Monoclinic LaYTl2TeS3 from first principles

This crystal was derived from LaYTl2S4 (P2/m) by replacing 25% of the S by Te in an ordered pattern.

Method
Our DFT code relaxed the cell in r2SCAN, with our DFT code's soft PAW datasets, plane waves to 500 eV, Gaussian smearing of 0.02 eV. That geometry also served for the hybrid HSE06 (our DFT code). A copy was also relaxed with PBEsol (our DFT code).

Computing times, on virtual CPUs of a shared AMD EPYC server
Method | k-points | One run
r2SCAN (our DFT code) | 4×6×4 | 1.7 min on 1 CPU
PBEsol (our DFT code) | 4×6×4 | 60 s on 1 CPU
HSE06 (our DFT code) | 2×4×2 | 65 s on 1 CPU
DSH (VASP) | 2×4×2 | not given
One run is the wall time to compute the 8-atom cell from scratch, at fixed geometry with those k-points, plus any analysis of its bands, orbitals and charges, which differs between methods. One run of DSH (VASP) leaves out the run for its permittivity.

Spin-orbit coupling is left out of the properties listed below, though the crystal holds Te and Tl. The formation energy's elemental references include the S8 molecule.

Properties
Band gap (eV): r2SCAN gives 1.80, HSE06 gives 2.07, PBEsol gives 1.37
Formation energy (eV/atom): r2SCAN gives −1.619, PBEsol gives −1.374
Volume per atom (Å³): r2SCAN gives 30.46, PBEsol gives 28.92
Mean static permittivity: r2SCAN gives 20.3, PBEsol gives 21.2

In r2SCAN the gap is indirect; the valence edge is mainly S p and Te p.

Stability
At 0 K, r2SCAN finds no imaginary vibration at the zone centre. Its r2SCAN energy of mixing from LaYTl2S4 and LaYTl2Te4 in the P2/m structure is +23 meV/atom.

Structure
data_LaYTl2TeS3
_symmetry_space_group_name_H-M 'Pm'
_symmetry_Int_Tables_number 6
_cell_length_a 7.345
_cell_length_b 4.223
_cell_length_c 8.17
_cell_angle_alpha 90
_cell_angle_beta 105.93
_cell_angle_gamma 90
loop_
_atom_site_label
_atom_site_fract_x
_atom_site_fract_y
_atom_site_fract_z
Te1 0.256 0 0.7434
S1 0.7643 0 0.3064
S2 0.2975 0.5 0.3146
S3 0.7245 0.5 0.6811
Y1 0.5111 0 0.4915
La1 0.9967 0.5 0.4815
Tl1 0.9362 0 0.95
Tl2 0.5136 0.5 0.0316